Crystal record: CaSc2O4 (Cmcm)

The starting structure is a calculated one from the Alexandria database (agm003452775).

How was it computed?
Structure relaxed by r2SCAN in our DFT code. Also run on that structure: G0W0@r2SCAN (VASP).

Computing times, on virtual CPUs of a shared AMD EPYC server
Method | k-points | One run
r2SCAN (our DFT code) | 8×8×3 | 51 s on 1 CPU
OFR2 (VASP) | 8×8×3 | not given
r2SCAN+D3(BJ) (our DFT code) | 8×8×3 | 30 s on 1 CPU
HSE06 (our DFT code) | 5×5×2 | 45 s on 2 CPUs
DD-PBE0+SOC (our DFT code) | 5×5×2 | 2.1 min on 6 CPUs
G0W0@r2SCAN (VASP) | 4×4×1 | not given
evGW0@PBEsol (VASP) | 4×4×1 | not given
G0W0+BSE (VASP) | 8×8×2 | not given
One run is the wall time to compute the 14-atom cell from scratch, at fixed geometry with those k-points, plus any analysis of its bands, orbitals and charges, which differs between methods. One run of DD-PBE0+SOC (our DFT code) leaves out the run for its permittivity. The time of a method with +BSE in its name includes its semilocal bands and screening, but not the run whose gap it borrows.

The G0W0@r2SCAN gap is rough, as its basis and k-mesh aren't fully converged. For the thermal conductivity, force constants were fitted to randomly displaced supercells, with k-meshes of their own, for the phonons' Boltzmann equation with three-phonon, four-phonon and isotope scattering. The crystal is perfect, ordered and at its 0 K volume, and conduction and scattering by electrons are left out. With r2SCAN or PBEsol, half of about 90 measured crystals came within a fifth and nine in ten within a factor of 2, not counting the softest and most anharmonic, for which no value is given. Heat that tunnels between modes is added, by Wigner's formula. A learned potential lacks long-range dipole forces, and is typically 10 to 25% from DFT.

Where are the atoms?
The crystal is orthorhombic (Cmcm). Its primitive cell in POSCAR format:
CaSc2O4
1.0
1.5558 -5.1386 0
1.5558 5.1386 0
0 0 10.3628
O Ca Sc
8 2 4
Direct
0 0 0
0 0 0.5
0.5495 0.4505 0.25
0.4505 0.5495 0.75
0.7343 0.2657 0.61
0.2657 0.7343 0.39
0.2657 0.7343 0.11
0.7343 0.2657 0.89
0.8879 0.1121 0.25
0.1121 0.8879 0.75
0.6337 0.3663 0.0724
0.3663 0.6337 0.9276
0.3663 0.6337 0.5724
0.6337 0.3663 0.4276

What does the calculation predict?
Band gap (eV): r2SCAN gives 3.32, G0W0@r2SCAN gives 4.96
Formation energy (eV/atom): r2SCAN gives −3.687
Volume per atom (Å³): r2SCAN gives 11.83
Mean lattice thermal conductivity at 300 K (W/(m K)): r2SCAN gives 11.08

In r2SCAN the gap is indirect; the valence edge is mainly O p; the conduction edge is mainly Sc d. The self-consistent evGW0@PBEsol in the program VASP gives a band gap of 5.31 eV. Excitons were added by the Bethe-Salpeter equation (G0W0+BSE, in VASP), on r2SCAN bands moved rigidly to the gap of G0W0@r2SCAN. In tests, such excitons' binding energies lay 10 to 90% above those of published calculations. The ions are held still. In a polar crystal their screening weakens the real binding, at times severalfold if it is well under 1 eV. The equation's k-mesh and limited bands can put its refractive index 5% off, or 10% near the absorption edge. Too narrow a borrowed gap puts the excitons too low by as much, and an index too high. In G0W0+BSE, the lowest direct exciton's binding energy is 0.58 eV and the mean refractive index at 589 nm is 2.02. The binding energy counts from the smallest direct gap, and that exciton is dark or weak.

What is known of its stability?
At 0 K, r2SCAN finds no imaginary vibration at the zone centre.